Relaxed structures from a DFT study of P on Zr's site in ZrSiO4 (I41/amd)

They can include metastable forms and reference structures, such as a clean host or a free molecule. Learned potentials proposed many of the starting structures, and made any amorphous part.

A periodic cell (O64PSi16Zr15, charge -1), relaxed in r2SCAN:
96
Lattice="6.6226 -6.6226 5.988 6.6226 6.6226 5.988 -6.6226 -6.6226 5.988" pbc="T T T"
O -1.223 -1.611 2.666
O 1.223 -1.611 2.665
Si 0 -1.636 3.73
Zr 3.338 1.654 3.753
O 3.293 -2.878 4.161
O 3.325 -0.442 4.18
O -0.001 -2.864 4.794
O -0.001 -0.424 4.807
Zr 0 -4.943 5.245
Si 3.301 -1.669 5.253
O -4.533 -4.964 5.668
O -2.092 -4.974 5.675
O 2.091 -4.975 5.675
O 4.533 -4.964 5.668
O 2.084 1.649 5.683
O 4.515 1.681 5.659
O 2.034 -1.649 6.284
O 4.422 -1.72 6.392
Si -3.315 -4.976 6.741
Si 3.314 -4.977 6.741
Zr 0.002 -1.664 6.736
Si 3.313 1.657 6.742
Zr 6.622 4.98 6.717
O 6.622 -6.107 7.145
O 0.001 -3.751 7.148
O 0 -6.183 7.176
P 6.628 -1.939 7.236
O 6.622 0.523 7.175
O 6.622 2.963 7.212
O 6.626 -3.644 7.268
O -3.316 -6.197 7.81
O 3.316 -6.197 7.811
O -3.301 -3.768 7.821
O 3.3 -3.768 7.82
O 3.316 0.44 7.813
O 3.311 2.877 7.812
Zr -3.301 -8.278 8.24
Zr 3.301 -8.279 8.238
Si 0 -4.958 8.246
Zr 3.285 -1.663 8.182
Si 6.622 1.708 8.24
Si 6.623 -4.961 8.277
O 5.472 -1.751 8.638
O 7.773 -1.75 8.637
O -1.217 -8.299 8.65
O 1.217 -8.299 8.651
O -1.216 -1.668 8.66
O 1.218 -1.668 8.661
O 5.397 -4.953 9.325
O 7.849 -4.954 9.326
O -1.237 -4.924 9.286
O 1.237 -4.925 9.287
O 5.406 1.687 9.331
O 7.838 1.688 9.331
Zr 3.285 -4.969 9.739
Si 0.001 -1.68 9.743
Zr 3.321 1.654 9.732
Zr 9.924 1.654 9.734
Si 0 -8.291 9.77
Si 6.622 -1.67 9.811
O 3.346 -2.873 10.146
O 9.901 -2.872 10.147
O 3.365 -0.441 10.141
O 9.881 -0.441 10.141
O 3.33 -9.501 10.15
O 3.298 -7.066 10.169
O 0.001 -6.966 10.639
O 0.001 -9.615 10.664
O 0 -2.888 10.82
O 6.622 -2.886 10.849
O 0.001 -0.44 10.795
O 6.622 -0.423 10.804
Zr 0 -11.549 11.183
Si 3.321 -8.293 11.242
Si 3.327 -1.656 11.218
Si 9.919 -1.655 11.219
Zr -0.001 -5.079 11.283
Zr 6.623 -4.986 11.252
O 2.107 -4.943 11.646
O 4.539 -4.975 11.67
O 4.588 -8.273 12.274
O 4.542 -1.658 12.298
O 8.703 -1.658 12.298
O 2.104 -1.641 12.285
O 11.142 -1.64 12.284
O 2.199 -8.346 12.382
Si 3.309 -4.967 12.729
Zr 6.624 -1.657 12.783
O 6.623 -6.199 13.141
O 6.623 -3.766 13.171
O 3.305 -6.183 13.801
O 3.311 -3.747 13.8
Zr 3.34 -8.286 14.173
Si 6.623 -4.994 14.227
O 5.39 -5.03 15.276
O 7.855 -5.03 15.277

A periodic cell (O64PSi16Zr15, atomic moments summing to 0.8 μB), relaxed in r2SCAN:
96
Lattice="6.6226 -6.6226 5.988 6.6226 6.6226 5.988 -6.6226 -6.6226 5.988" pbc="T T T"
O -1.256 -1.648 2.64
O 1.178 -1.648 2.624
Si -0.037 -1.648 3.705
Zr 3.317 1.649 3.735
O 3.273 -2.864 4.134
O 3.272 -0.431 4.135
O -0.05 -2.868 4.775
O -0.05 -0.428 4.776
Zr -0.002 -4.945 5.23
Si 3.283 -1.648 5.226
O -4.527 -4.962 5.642
O -2.091 -4.942 5.65
O 2.092 -4.968 5.661
O 4.535 -4.937 5.652
O 4.534 1.642 5.652
O 2.092 1.673 5.661
O 2.008 -1.648 6.255
O 4.423 -1.647 6.34
Si 3.319 -4.965 6.727
Si -3.315 -4.948 6.72
Zr -0.018 -1.649 6.696
Si 3.318 1.67 6.727
Zr 6.612 4.975 6.714
O 6.62 -6.032 7.131
O -0.017 -3.722 7.124
O 6.622 2.736 7.131
O -0.007 -6.159 7.156
O 6.772 -3.499 7.229
P 6.944 -1.648 7.249
O 6.771 0.202 7.229
O -3.313 -6.168 7.792
O 3.322 -6.185 7.807
O 3.298 -3.75 7.797
O -3.329 -3.725 7.795
O 3.296 0.455 7.797
O 3.322 2.889 7.808
Zr 3.333 -1.648 8.14
Zr -3.32 -8.269 8.214
Zr 3.263 -8.269 8.241
Si -0.005 -4.929 8.214
Si 6.65 -4.834 8.224
Si 6.65 1.538 8.223
O -1.247 -8.271 8.63
O 1.184 -8.27 8.621
O 1.236 -1.647 8.63
O 5.529 -1.649 8.574
O -1.185 -1.647 8.653
O 7.815 -1.648 8.658
O -1.235 -4.891 9.269
O 1.225 -4.889 9.268
O 5.411 -4.869 9.278
O 7.851 -4.915 9.313
O 5.413 1.572 9.278
O 7.85 1.618 9.314
Si -0.032 -8.27 9.74
Zr 3.305 -4.945 9.713
Si 0.047 -1.648 9.734
Zr 3.307 1.649 9.716
Zr 9.94 1.678 9.726
Si 6.584 -1.648 9.812
O 3.359 -2.864 10.126
O 9.924 -2.859 10.147
O 3.36 -0.431 10.126
O 9.923 -0.436 10.146
O 3.193 -9.488 10.19
O 3.194 -7.052 10.191
O -0.001 -9.588 10.63
O -0.001 -6.952 10.63
O 0.01 -2.865 10.808
O 6.623 -2.875 10.823
O 0.011 -0.43 10.809
O 6.623 -0.422 10.823
Zr 0.007 -11.508 11.18
Zr 0.006 -5.032 11.178
Zr 6.622 -4.973 11.214
Si 3.319 -1.647 11.198
Si 9.93 -1.647 11.232
Si 3.152 -8.27 11.262
O 2.096 -4.957 11.631
O 4.531 -4.976 11.638
O 4.409 -8.27 12.306
O 2.092 -1.648 12.269
O 4.529 -1.649 12.284
O 8.707 -1.647 12.296
O 11.153 -1.647 12.29
O 1.939 -8.27 12.434
Si 3.307 -4.97 12.709
Zr 6.609 -1.647 12.771
O 6.605 -6.195 13.11
O 6.616 -3.759 13.144
O 3.294 -6.194 13.783
O 3.31 -3.751 13.782
Si 6.618 -4.989 14.203
Zr 3.419 -8.271 14.257
O 5.388 -5.028 15.257
O 7.848 -5.029 15.256

A periodic cell (O168PSi42Zr41, charge +1), relaxed in r2SCAN:
252
Lattice="-13.2452 0 5.988 -6.6226 -13.2452 0 3.3113 3.3113 14.9701" pbc="T T T"
O -4.826 -8.295 0.499
Si -3.326 -5.004 0.751
O -6.619 -12.507 1.131
O -6.468 -9.915 1.274
P -6.194 -8.296 1.453
O -9.911 -12.828 1.812
O -3.33 -6.232 1.831
O -3.318 -3.786 1.829
Zr -3.31 -1.674 2.234
Si -6.596 -11.353 2.253
Si -6.6 -5.239 2.251
O -7.625 -8.298 2.62
O -5.408 -1.742 2.65
O -1.21 -1.617 2.647
O -5.336 -8.296 2.83
O -12.029 -11.619 3.318
O -7.829 -11.425 3.295
O -5.388 -11.446 3.324
O -7.832 -5.168 3.295
O -5.391 -5.138 3.321
Zr -9.933 -11.595 3.724
Zr -9.939 -4.996 3.727
Si -6.624 -1.707 3.728
Zr -3.302 -4.973 3.751
Si -6.635 -8.297 3.919
O -9.873 -9.506 4.144
O -9.873 -7.085 4.142
O -3.253 -7.083 4.195
O -9.929 -2.901 4.167
O -3.305 -2.887 4.158
O -3.313 -0.449 4.152
O -13.274 -9.511 4.825
O -13.275 -7.088 4.825
O -6.625 -2.924 4.799
O -6.625 -0.478 4.791
O -0.002 -0.42 4.797
O -6.627 -9.522 4.912
O -6.625 -7.07 4.909
Zr -13.248 -11.619 5.23
Si -9.912 -8.294 5.224
Zr -13.253 -4.968 5.238
Si -9.933 -1.675 5.234
Si -3.309 -1.664 5.232
Zr -6.619 -11.621 5.269
Zr -6.625 -4.972 5.266
O -11.151 -11.581 5.649
O -8.709 -11.616 5.65
O -17.781 -11.582 5.663
O -15.341 -11.592 5.67
O -11.154 -5.004 5.656
O -8.713 -4.974 5.654
O -4.528 -4.979 5.66
O -2.091 -4.979 5.66
O -15.531 -8.292 6.347
O -11.153 -8.291 6.279
O -8.707 -8.293 6.324
O -4.524 -8.297 6.32
O -11.155 -1.65 6.307
O -8.714 -1.671 6.309
O -4.534 -1.671 6.296
O -2.088 -1.664 6.302
Si -16.565 -11.587 6.739
Si -9.931 -11.6 6.724
Zr -13.222 -8.288 6.695
Si -9.935 -4.98 6.73
Si -3.309 -4.983 6.74
Zr -6.621 -1.666 6.735
Zr -13.243 -1.614 6.733
Zr -6.614 -8.295 6.83
O -6.621 0.434 7.145
O -13.253 -10.367 7.154
O -6.62 -10.401 7.193
O -13.256 -6.195 7.154
O -6.63 -6.19 7.184
O -6.633 -3.756 7.16
O -13.245 -3.73 7.155
O 0.002 0.41 7.168
O -16.571 -10.355 7.813
O -9.921 -10.38 7.797
O -9.926 -6.2 7.803
O -3.315 -6.208 7.803
O -9.946 -3.755 7.797
O -3.313 -3.758 7.801
O -9.939 0.443 7.818
O -3.315 0.425 7.79
Si -13.243 -11.593 8.225
Zr -9.916 -8.291 8.232
Zr -3.287 -8.3 8.249
Si -13.245 -4.962 8.22
Si -6.633 -4.965 8.248
Zr -9.93 -1.667 8.226
Zr -3.312 -1.669 8.224
Zr -16.387 -8.295 8.325
Si 0.004 1.619 8.255
O -14.394 -8.289 8.649
O -11.992 -8.29 8.632
O -7.846 -1.66 8.649
O -5.412 -1.665 8.645
O -12.037 -1.602 8.63
O -7.83 -8.293 8.68
O -5.398 -8.299 8.68
O -1.216 -1.684 8.662
O -14.465 -11.585 9.295
O -12.023 -11.597 9.296
O -14.468 -4.988 9.295
O -12.026 -4.977 9.294
O -7.855 -4.966 9.312
O -5.411 -4.97 9.304
O -1.219 1.622 9.319
O 1.225 1.62 9.32
Zr -16.541 -11.617 9.74
Si -13.172 -8.293 9.74
Zr -9.932 -4.982 9.733
Zr -3.326 -4.983 9.733
Si -6.627 -1.665 9.725
Si 0.002 -1.684 9.741
Si -13.244 -1.641 9.719
Zr -3.307 1.642 9.725
Si -6.614 -8.3 9.761
O -3.309 -7.093 10.145
O -9.953 -2.882 10.141
O -3.318 -2.878 10.137
O -3.317 -0.44 10.113
O -16.499 -9.507 10.181
O -9.925 -9.514 10.151
O -9.931 -7.077 10.156
O -9.942 -0.449 10.153
O -13.218 -9.513 10.8
O -6.631 -9.528 10.813
O -13.216 -7.069 10.796
O -6.624 -7.076 10.817
O -13.245 -2.87 10.78
O -6.631 -2.883 10.799
O 0.015 -0.46 10.808
O -6.639 -0.44 10.788
Si -9.922 -8.299 11.228
Si -3.308 -8.323 11.2
Zr -13.239 -4.975 11.219
Zr -6.622 -4.978 11.241
Si -9.942 -1.673 11.226
Si -3.317 -1.649 11.192
Zr -6.612 1.633 11.23
Zr 0.003 1.631 11.24
Si -16.525 -8.296 11.268
O -11.159 -4.983 11.647
O -4.553 -4.985 11.614
O -2.123 -4.985 11.598
O -17.77 -11.615 11.653
O -15.332 -11.616 11.651
O -8.727 -4.983 11.653
O -4.526 1.626 11.654
O -2.09 1.622 11.661
O 2.096 1.646 11.662
O -4.538 -8.366 12.258
O -15.311 -8.297 12.331
O -11.143 -8.311 12.301
O -8.708 -8.304 12.305
O -11.163 -1.669 12.296
O -8.722 -1.68 12.296
O -4.546 -1.607 12.251
O -2.088 -1.599 12.254
Zr -13.221 -8.296 12.742
Zr -6.619 -8.285 12.731
Si -9.942 -4.993 12.728
Si -3.339 -4.987 12.711
Zr -13.244 -1.68 12.733
Zr -6.629 -1.687 12.715
Zr -0.013 -1.678 12.735
Si -9.926 1.627 12.729
Si -3.309 1.621 12.733
O -13.243 -6.202 13.141
O -13.246 -3.768 13.138
O -6.624 -3.771 13.149
O -6.623 0.41 13.146
O -13.238 -10.392 13.155
O -6.625 -10.389 13.161
O -6.623 -6.199 13.154
O 0.008 0.408 13.158
O -3.306 -6.302 13.615
O -3.31 -3.674 13.615
O -16.552 -10.394 13.792
O -9.933 -10.412 13.815
O -9.951 -6.218 13.795
O -9.955 -3.772 13.799
O -9.932 0.409 13.801
O -3.313 0.404 13.819
Zr -3.308 -8.232 14.118
Zr -3.317 -1.743 14.113
Zr -9.924 -8.315 14.224
Si -13.248 -4.986 14.219
Si -6.604 -4.985 14.247
Zr -9.934 -1.687 14.225
Si -6.619 1.626 14.22
Si 0.001 1.633 14.223
O -7.837 -8.315 14.647
O -5.389 -8.244 14.638
O -7.844 -1.667 14.641
O -5.395 -1.727 14.633
O -1.232 -1.705 14.646
O -14.447 -8.289 14.663
O -12.015 -8.292 14.652
O -12.028 -1.69 14.651
O -14.47 -4.985 15.286
O -12.04 -4.989 15.301
O -7.882 -4.988 15.279
O -7.835 1.628 15.298
O -5.396 1.607 15.292
O -1.218 1.607 15.3
O 1.222 1.647 15.299
O -5.454 -4.983 15.372
Si -13.227 -8.295 15.735
Si -6.609 -8.295 15.708
Zr -9.957 -5.002 15.718
Si -6.616 -1.681 15.704
Zr -9.932 1.622 15.721
Zr -3.315 1.576 15.716
O -16.548 -9.534 16.111
O -9.941 -7.11 16.141
O -3.313 -0.774 16.099
O -9.933 -9.566 16.154
O -3.16 -3.367 16.245
O -9.946 -2.907 16.151
O -9.936 -0.469 16.151
O -13.213 -9.526 16.79
O -13.234 -7.081 16.822
O -6.646 -7.088 16.793
O -13.246 -2.9 16.816
O -6.653 -2.889 16.79
O -6.601 -0.466 16.787
Zr -6.624 -4.986 17.145
Si -9.938 -8.33 17.213
Zr -13.303 -4.99 17.228
Si -9.943 -1.688 17.223
Zr -6.628 1.631 17.21
O -8.733 -4.997 17.637
O -4.522 1.564 17.616
O -11.203 -4.997 17.669
O -8.712 1.639 17.651
O -15.324 -8.378 18.247
O -11.153 -8.303 18.297
O -11.161 -1.686 18.303
O -8.722 -1.684 18.297
Zr -13.251 -8.3 18.723
Si -9.959 -4.989 18.704
Si -9.933 1.65 18.724
O -6.608 2.855 19.132
O -13.424 -6.205 19.211
O -13.426 -3.77 19.207
O -9.933 0.432 19.803
O -9.933 2.864 19.812
Si -13.472 -4.986 20.273
O -12.035 -1.691 20.643

A periodic cell (O168PSi42Zr41, charge -1), relaxed in r2SCAN:
252
Lattice="-13.2452 0 5.988 -6.6226 -13.2452 0 3.3113 3.3113 14.9701" pbc="T T T"
O -4.608 -8.533 0.303
Si -3.316 -4.975 0.758
O -6.423 -10.353 1.073
O -6.618 -12.768 1.158
O -9.905 -12.817 1.811
O -3.356 -6.208 1.817
O -3.301 -3.756 1.834
Si -6.576 -11.55 2.232
Si -6.625 -4.924 2.247
Zr -3.317 -1.654 2.25
O -5.392 -1.613 2.69
O -1.214 -1.646 2.666
O -5.314 -8.342 2.81
O -7.953 -8.318 2.874
O -12.025 -11.6 3.326
O -7.818 -11.495 3.264
O -7.843 -4.953 3.34
O -5.409 -4.933 3.344
Zr -9.931 -11.567 3.733
Si -6.624 -8.276 3.739
Zr -9.934 -4.989 3.745
Si -6.621 -1.641 3.749
Zr -3.334 -4.965 3.753
O -10.004 -9.524 4.203
O -3.273 -7.053 4.195
O -9.99 -7.039 4.202
O -9.937 -2.883 4.172
O -3.306 -2.868 4.172
O -3.291 -0.427 4.168
O -13.26 -9.499 4.821
O -13.256 -7.07 4.825
O -6.595 -7.053 4.836
O -6.624 -2.862 4.822
O -6.624 -0.429 4.833
O -0.007 -0.413 4.806
O -6.597 -9.489 4.859
Zr -13.23 -11.59 5.245
Zr -6.615 -11.556 5.245
Si -9.96 -8.281 5.238
Zr -13.251 -4.984 5.241
Zr -6.63 -4.973 5.237
Si -9.937 -1.668 5.244
Si -3.306 -1.645 5.242
O -17.758 -11.615 5.648
O -15.326 -11.596 5.665
O -11.15 -11.608 5.675
O -8.704 -11.589 5.652
O -11.168 -4.956 5.678
O -8.721 -4.966 5.677
O -4.533 -4.96 5.674
O -2.094 -4.953 5.674
O -15.408 -8.277 6.33
O -11.172 -8.281 6.332
O -8.731 -8.279 6.31
O -4.517 -8.283 6.324
O -11.16 -1.659 6.315
O -8.719 -1.661 6.318
O -2.088 -1.653 6.318
O -4.526 -1.648 6.315
Si -16.544 -11.602 6.737
Si -9.92 -11.593 6.732
Zr -13.264 -8.281 6.738
Zr -6.628 -8.272 6.723
Si -9.943 -4.969 6.741
Si -3.315 -4.96 6.744
Zr -6.619 -1.66 6.738
Zr -13.246 -1.673 6.755
O -13.248 -10.372 7.167
O -6.621 -10.37 7.172
O -13.256 -6.192 7.169
O -6.626 -6.186 7.174
O -13.253 -3.748 7.172
O -6.625 -3.745 7.168
O -6.62 0.434 7.17
O 0.003 0.438 7.165
O -16.54 -10.389 7.821
O -9.924 -10.376 7.808
O -9.944 -6.186 7.816
O -3.314 -6.184 7.812
O -9.942 -3.748 7.815
O -3.317 -3.744 7.821
O -9.928 0.425 7.808
O -3.292 0.434 7.806
Si -13.237 -11.591 8.239
Zr -9.94 -8.282 8.225
Zr -3.314 -8.282 8.232
Si -13.258 -4.972 8.239
Si -6.627 -4.965 8.241
Zr -9.929 -1.662 8.238
Zr -3.312 -1.655 8.246
Si 0.004 1.654 8.239
Zr -16.591 -8.291 8.294
O -14.469 -8.282 8.658
O -12.033 -8.283 8.662
O -7.848 -8.284 8.657
O -5.404 -8.284 8.657
O -7.843 -1.66 8.661
O -5.403 -1.657 8.661
O -1.222 -1.663 8.668
O -12.028 -1.642 8.658
O -18.623 -11.565 9.299
O -14.455 -11.595 9.313
O -12.016 -11.588 9.307
O -14.477 -4.971 9.31
O -12.037 -4.967 9.308
O -7.85 -4.965 9.311
O -5.408 -4.965 9.315
O -1.214 1.652 9.313
O 1.223 1.656 9.311
Zr -16.534 -11.592 9.739
Si -13.252 -8.282 9.733
Si -6.626 -8.283 9.725
Zr -9.941 -4.972 9.733
Zr -3.319 -4.972 9.732
Si -6.622 -1.657 9.734
Si -0.001 -1.661 9.741
Si -13.246 -1.64 9.735
Zr -3.305 1.65 9.734
O -3.31 -7.07 10.137
O -3.318 -0.44 10.14
O -16.49 -9.511 10.19
O -9.935 -9.504 10.153
O -9.939 -7.063 10.154
O -9.943 -2.874 10.157
O -3.316 -2.884 10.185
O -9.93 -0.437 10.155
O -13.248 -9.5 10.808
O -6.616 -9.498 10.806
O -13.252 -7.061 10.806
O -6.626 -7.064 10.797
O -13.247 -2.863 10.803
O -6.622 -2.879 10.802
O -6.635 -0.433 10.799
O 0.016 -0.434 10.802
Si -16.541 -8.279 11.246
Si -9.936 -8.283 11.223
Si -3.309 -8.277 11.214
Zr -13.256 -4.965 11.227
Zr -6.636 -4.969 11.239
Si -9.934 -1.656 11.232
Si -3.315 -1.642 11.244
Zr -6.611 1.65 11.237
Zr 0 1.651 11.233
O -11.168 -4.97 11.643
O -2.095 -5.036 11.628
O -17.769 -11.595 11.654
O -15.33 -11.605 11.661
O -8.734 -4.965 11.651
O -4.537 -5.045 11.672
O -4.524 1.646 11.656
O -2.087 1.65 11.658
O 2.095 1.65 11.656
O -15.327 -8.274 12.324
O -11.154 -8.283 12.296
O -8.715 -8.281 12.294
O -4.514 -8.252 12.31
O -8.718 -1.66 12.303
O -11.162 -1.643 12.295
O -4.554 -1.609 12.282
O -2.07 -1.586 12.273
Zr -13.24 -8.28 12.729
Zr -6.634 -8.266 12.717
Si -9.955 -4.969 12.725
Si -3.302 -4.902 12.708
Zr -6.611 -1.661 12.733
Zr -0.026 -1.654 12.741
Zr -13.248 -1.649 12.73
Si -9.93 1.648 12.73
Si -3.306 1.643 12.736
O -6.671 -6.191 13.126
O -6.63 -3.757 13.136
O -13.247 -3.745 13.147
O -6.631 0.441 13.149
O 0.019 0.445 13.148
O -13.243 -10.37 13.152
O -6.603 -10.36 13.156
O -13.248 -6.186 13.15
O -3.258 -3.618 13.619
O -16.552 -10.376 13.8
O -9.929 -10.358 13.784
O -9.968 -6.196 13.784
O -9.982 -3.741 13.783
O -9.938 0.431 13.803
O -3.309 0.443 13.822
O -3.197 -6.115 13.872
Zr -3.295 -8.361 14.175
Zr -9.928 -8.274 14.221
Si -13.25 -4.965 14.22
Si -6.667 -4.978 14.226
Zr -9.937 -1.666 14.225
Si -6.623 1.656 14.226
Si 0.011 1.661 14.225
Zr -3.318 -1.696 14.296
O -12.023 -8.288 14.644
O -7.821 -8.285 14.635
O -12.033 -1.659 14.647
O -5.433 -1.628 14.638
O -1.199 -1.605 14.637
O -14.464 -8.289 14.652
O -5.368 -8.246 14.658
O -7.862 -1.66 14.656
O -7.941 -4.946 15.23
O -14.474 -4.965 15.287
O -12.04 -4.968 15.301
O -5.512 -5.043 15.322
O -7.846 1.655 15.295
O -5.407 1.67 15.3
O -1.205 1.666 15.3
O 1.235 1.656 15.294
P -2.993 -5.409 15.478
Si -13.242 -8.288 15.717
Si -6.607 -8.277 15.717
Zr -9.934 -4.964 15.73
Si -6.635 -1.655 15.723
Zr -9.931 1.646 15.719
Zr -3.308 1.668 15.715
O -9.921 -9.485 16.137
O -9.938 -7.057 16.144
O -9.959 -2.87 16.145
O -3.283 -2.738 16.096
O -16.562 -9.508 16.151
O -9.947 -0.435 16.154
O -3.324 -0.321 16.224
O -13.246 -9.503 16.796
O -13.24 -7.068 16.784
O -6.663 -7.08 16.805
O -13.25 -2.881 16.803
O -6.642 -2.861 16.803
O -6.631 -0.429 16.791
Si -9.924 -8.274 17.215
Zr -13.249 -4.975 17.207
Zr -6.532 -4.968 17.174
Si -9.949 -1.658 17.224
Zr -6.61 1.642 17.219
O -8.716 -4.967 17.63
O -8.709 1.643 17.645
O -11.17 -4.961 17.661
O -4.537 1.702 17.66
O -15.339 -8.281 18.286
O -11.146 -8.284 18.287
O -11.168 -1.666 18.299
O -8.73 -1.653 18.296
Zr -13.221 -8.303 18.702
Si -9.923 -4.971 18.707
Si -9.929 1.623 18.709
O -13.232 -6.219 19.116
O -6.63 2.867 19.145
O -13.336 -3.774 19.173
O -9.938 0.424 19.796
O -9.928 2.851 19.781
Si -13.273 -5.023 20.198
O -12.02 -1.678 20.652
